BaSn3Te4 (Pm-3m)

BaSn3Te4 was derived from SnTe (Fm-3m) by replacing 25% of the Sn by Ba in an ordered pattern.

Method
Structure relaxed by PBEsol in the program Quantum ESPRESSO. Also run on that structure: the hybrid HSE06 (VASP). Relaxed separately: the machine-learned potential PET-OMAD-S.

Computing times, on virtual CPUs of a shared AMD EPYC server
Method | k-points | One run
PBEsol (Quantum ESPRESSO) | 4×4×4 | 2.7 min on 4 CPUs
r2SCAN (VASP) | 4×4×4 | not given
MS-PBEl (VASP) | 4×4×4 | not given
M08-HX (VASP) | 2×2×2 | not given
HSE06 (VASP) | 2×2×2 | not given
PET-OMAD-S | n/a | under 1 s on 1 CPU
One run is the wall time to compute the 8-atom cell from scratch, at fixed geometry with those k-points, plus any analysis of its bands, orbitals and charges, which differs between methods.

A machine-learned potential finds that this structure, once disturbed, distorts and gains at least 26 meV per atom. Spin-orbit coupling is left out of the properties listed below, though the crystal holds Te.

Properties
Property | PBEsol | HSE06 | PET-OMAD-S
Band gap (eV) | 0.19 | 0.61 | n/a
Formation energy (eV/atom) | −0.577 | n/a | −0.589
Volume per atom (Å³) | 34.13 | n/a | 34.38
Bulk modulus (GPa) | 43 | n/a | 38

The PBEsol gap is so narrow that the bands may be crossed or inverted. M08-HX typically makes a semiconductor's gap 2.1 eV too wide. The hybrid M08-HX in the program VASP disagrees on the band gap, giving 3.01 eV.

Stability
At 0 K, PBEsol finds it unstable, with imaginary vibration at the zone centre (down to 54i cm⁻¹).

Structure
The crystal is cubic (Pm-3m). Its primitive cell in fractional coordinates:
a, b, c = 6.488, 6.488, 6.488 Å; α, β, γ = 90°, 90°, 90°
Ba 0 0 0
Sn 0 0.5 0.5
Sn 0.5 0 0.5
Sn 0.5 0.5 0
Te 0.5 0.5 0.5
Te 0.5 0 0
Te 0 0.5 0
Te 0 0 0.5

Ba has 6 Te at 3.24 Å; Sn has 6 Te at 3.24 Å.